Co2V4Si5 (Ibam)

The starting structure is that of Cr2Nb4Si5 (Ibam), with Cr replaced by Co, and Nb replaced by V.

Method
VASP relaxed the atoms and the lattice in PBE, with PBE PAW potentials (Si, V_pv, Co), a 520 eV cutoff, Gaussian smearing of 0.1 eV and 6×6×6 k-points along the computed cell's own vectors. The spins are collinear and spin–orbit coupling is left out, so no moment has an orbital part. An atom's moment is the part within a sphere round it, so the atoms' moments needn't add up to the cell's. In a test, a search of spin orders like the one below ended with antiparallel spins for three in four known antiferromagnets, and with parallel ones for seven in eight ferromagnets.

Computing times, on virtual CPUs of a shared Intel Xeon server
Method | k-points | Work | Runs | Total CPU time
PBE (VASP) | 6×6×6 | 1 cell of 22 atoms, relaxed | 4 | 7.2 h
A total includes any relaxation, mostly from another method's geometry, and further runs for band edges, spin states, other properties or references, whose cells and meshes can differ.

The PBE formation energy is against the pure elements, each relaxed by the same method, and has no fitted corrections. In a test on known compounds, such values lay typically 0.05 eV per atom from measured enthalpies, and over 0.18 in one case of ten. It doesn't show whether the crystal is stable against other compounds.

Structure
The crystal is orthorhombic, Ibam (No. 72), with a = 7.486 Å, b = 15.178 Å, c = 4.783 Å. These and the sites are of the conventional cell, and the computed one has 22 atoms.

Element | Site | Position | Spin moment in PBE (μB)
Si | 4a | 0, 0, 1/4 | −0.01
Si | 8j | 0.0819, 0.4284, 0 | 0.00
Si | 8j | 0.2081, 0.2181, 0 | 0.00
V | 8j | 0.2540, 0.0630, 0 | 0.07
V | 8j | 0.3924, 0.3608, 0 | 0.24
Co | 8g | 0, 0.3028, 1/4 | 0.06

Results
Property | Method and value
Net spin moment of the 22-atom cell | PBE gives 1.58 μB
Formation energy | PBE gives −0.509 eV/atom
Volume | PBE gives 12.35 Å³ per atom

In PBE the state given has parallel spins, and no gap or one of under 0.1 eV. Its spins started with sizes of 2.5 μB on V and 2.5 μB on Co. The crystal was first relaxed from a start with parallel spins, and two other patterns of signs were then tried at that geometry. The first state is the one given. The nearest other had antiparallel spins that cancel, and lay within 1 meV per atom of Co or V of it, above or below. So small a difference leaves the true order open. The relaxation kept the symmetry of the atoms and their starting spins. Any distortions of under 0.02 Å were then averaged out.